Crystal record: As2OTe2 (P4/nmm)

As2OTe2 was modelled from Sb2OTe2 (P4/nmm; itself made from Bi2OS2 by substitution) by replacing Sb by Bi, then replacing Bi by As.

Method
We optimised the atoms and lattice with plane-wave PBE in VASP, keeping the symmetry. For comparison we relaxed it with the machine-learned potential MACE-MPA-0.

Computing times, on virtual CPUs of a shared server
Method | k-points | One run
PBE (VASP) | 10×10×3 | 4.5 min on 2 CPUs
r2SCAN+rVV10 (VASP) | 10×10×3 | 22 min on 2 CPUs
MACE-MPA-0 | n/a | under 1 s on 1 CPU
One run is the wall time to compute the 10-atom cell from scratch, at fixed geometry with those k-points, plus any analysis of its bands, orbitals and charges, which differs between methods.

A machine-learned potential finds that this structure, once disturbed, distorts and gains at least 165 meV per atom. The density of states is a broadened average over interpolated bands, and can be 20% or more from the value at the Fermi level itself. The orbitals' densities at the program's own Fermi level add up to more than the PBE density of states. Two such values in three are over 10% too low, and some by half.

Structure
The crystal is tetragonal, P4/nmm (No. 129, origin choice 1), with a = 3.892 Å, c = 15.429 Å. Its sites are O 2b (0, 0, 1/2); As 2c (1/2, 0, 0.1548), 2c (0, 1/2, 0.4305); Te 2c (0, 1/2, 0.1069), 2c (1/2, 0, 0.3256).

Properties
Method | Formation energy (eV/atom) | Volume per atom (Å³) | Density of states at E_F (states/eV per atom)
PBE | −0.117 | 23.37 | 0.15
MACE-MPA-0 | −0.154 | 22.84 | n/a

It has no band gap in PBE, and the states at the Fermi level are mainly Te p and As p.

Stability
At 0 K, MACE-MPA-0 finds it unstable, with imaginary vibration at the zone centre (down to 246i cm⁻¹).